Nb6CN2 (P-3m1)

The starting structure is that of Nb2N (P-3m1), with 1/3 of the N replaced by C in one ordered arrangement.

Structure relaxed by r2SCAN in the program VASP. Relaxed separately: PBEsol (GPAW) and the machine-learned potential MACE-MPA-0.

Computing times, on virtual CPUs of a shared server
Method | k-points | One run
r2SCAN (VASP) | 12×12×2 | not given
r2SCAN (GPAW) | 12×12×2 | 6.9 min on 8 CPUs
PBEsol (GPAW) | 12×12×2 | 1.9 min on 6 CPUs
rSCAN (Quantum ESPRESSO) | 12×12×2 | not given
MACE-MPA-0 | n/a | under 1 s on 1 CPU
One run is the wall time to compute the 9-atom cell from scratch, at fixed geometry with those k-points, plus any analysis of its bands, orbitals and charges, which differs between methods.

The density of states is a broadened average over interpolated bands, and can be 20% or more from the value at the Fermi level itself. The formation energy's elemental references include diamond-cubic C. The k-mesh alone can make changes of about 3% in the density of states, so its trend here is hardly resolved. A review of the runs doubts the density of states, as the average over energy may be far from the value at the Fermi level itself, and can even change the other way.

The crystal is trigonal (P-3m1). Its primitive cell in POSCAR format:
Nb6CN2
1.0
-3.1301 0 0
1.5651 -2.7108 0
0 0 14.6519
C N Nb
1 2 6
Direct
0 0 0.5
0 0 0.1656
0 0 0.8344
0.3333 0.6667 0.083
0.6667 0.3333 0.2474
0.3333 0.6667 0.4152
0.6667 0.3333 0.5848
0.3333 0.6667 0.7526
0.6667 0.3333 0.917

At 0 K, MACE-MPA-0 finds no imaginary vibration in a supercell of 36 atoms.

Method | Formation energy (eV/atom) | Volume per atom (Å³) | Bulk modulus (GPa) | Density of states at E_F (states/eV per atom)
r2SCAN | −0.851 | 13.81 | n/a | 0.41
PBEsol | −0.843 | 13.51 | n/a | 0.42
MACE-MPA-0 | −0.702 | 13.78 | 241 | n/a

It has no band gap in r2SCAN, and the states at the Fermi level are mainly Nb d.